Relaxed structures: Cu2Se3

Biaxial strain was applied to Cu2Se3 in the (010) plane. Positive strain is tensile. The atoms and the rest of the lattice relaxed, so that the only stress is the imposed one.

Cu2Se3 (Cmcm), relaxed in rev-vdW-DF2 (Quantum ESPRESSO):
{"group": "Cmcm", "cell": {"a": 6.31, "b": 12.608, "c": 5.299}, "sites": [["Cu", "8d", 0.25, 0.25, 0], ["Se", "4c", 0, 0.1468, 0.75], ["Se", "8g", 0.187, 0.4149, 0.75]]}

Cu2Se3 (Cmcm), +0.8% biaxial strain in the (010) plane, relaxed in r2SCAN+rVV10 (VASP):
{"group": "Cmcm", "cell": {"a": 6.344, "b": 12.683, "c": 5.324}, "sites": [["Cu", "8d", 0.25, 0.25, 0], ["Se", "4c", 0, 0.1491, 0.75], ["Se", "8g", 0.1841, 0.4109, 0.75]]}

Cu2Se3 (Cmcm), +0.8% biaxial strain in the (010) plane, relaxed in rev-vdW-DF2 (Quantum ESPRESSO):
{"group": "Cmcm", "cell": {"a": 6.36, "b": 12.494, "c": 5.34}, "sites": [["Cu", "8d", 0.25, 0.25, 0], ["Se", "4c", 0, 0.1465, 0.75], ["Se", "8g", 0.1866, 0.4146, 0.75]]}

Cu2Se3 (Cmcm), +1.6% biaxial strain in the (010) plane, relaxed in r2SCAN+rVV10 (VASP):
{"group": "Cmcm", "cell": {"a": 6.394, "b": 12.555, "c": 5.367}, "sites": [["Cu", "8d", 0.25, 0.25, 0], ["Se", "4c", 0, 0.1487, 0.75], ["Se", "8g", 0.1835, 0.411, 0.75]]}

Cu2Se3 (Cmcm), +1.6% biaxial strain in the (010) plane, relaxed in rev-vdW-DF2 (Quantum ESPRESSO):
{"group": "Cmcm", "cell": {"a": 6.411, "b": 12.374, "c": 5.383}, "sites": [["Cu", "8d", 0.25, 0.25, 0], ["Se", "4c", 0, 0.1461, 0.75], ["Se", "8g", 0.1861, 0.4144, 0.75]]}

Cu2Se3 (Cmcm), +2.4% biaxial strain in the (010) plane, relaxed in r2SCAN+rVV10 (VASP):
{"group": "Cmcm", "cell": {"a": 6.445, "b": 12.445, "c": 5.409}, "sites": [["Cu", "8d", 0.25, 0.25, 0], ["Se", "4c", 0, 0.1484, 0.75], ["Se", "8g", 0.1829, 0.411, 0.75]]}

Cu2Se3 (Cmcm), +2.4% biaxial strain in the (010) plane, relaxed in rev-vdW-DF2 (Quantum ESPRESSO):
{"group": "Cmcm", "cell": {"a": 6.461, "b": 12.254, "c": 5.425}, "sites": [["Cu", "8d", 0.25, 0.25, 0], ["Se", "4c", 0, 0.1456, 0.75], ["Se", "8g", 0.1856, 0.4143, 0.75]]}

Cu2Se3 (Cmcm), +2.4% biaxial strain in the (010) plane, other dimensions held, relaxed in r2SCAN+rVV10 (VASP):
{"group": "Cmcm", "cell": {"a": 6.445, "b": 12.801, "c": 5.409}, "sites": [["Cu", "8d", 0.25, 0.25, 0], ["Se", "4c", 0, 0.1508, 0.75], ["Se", "8g", 0.1828, 0.407, 0.75]]}

Cu2Se3 (Cmcm), +2.4% biaxial strain in the (010) plane, other dimensions held, relaxed in rev-vdW-DF2 (Quantum ESPRESSO):
{"group": "Cmcm", "cell": {"a": 6.461, "b": 12.609, "c": 5.425}, "sites": [["Cu", "8d", 0.25, 0.25, 0], ["Se", "4c", 0, 0.1483, 0.75], ["Se", "8g", 0.1853, 0.4106, 0.75]]}
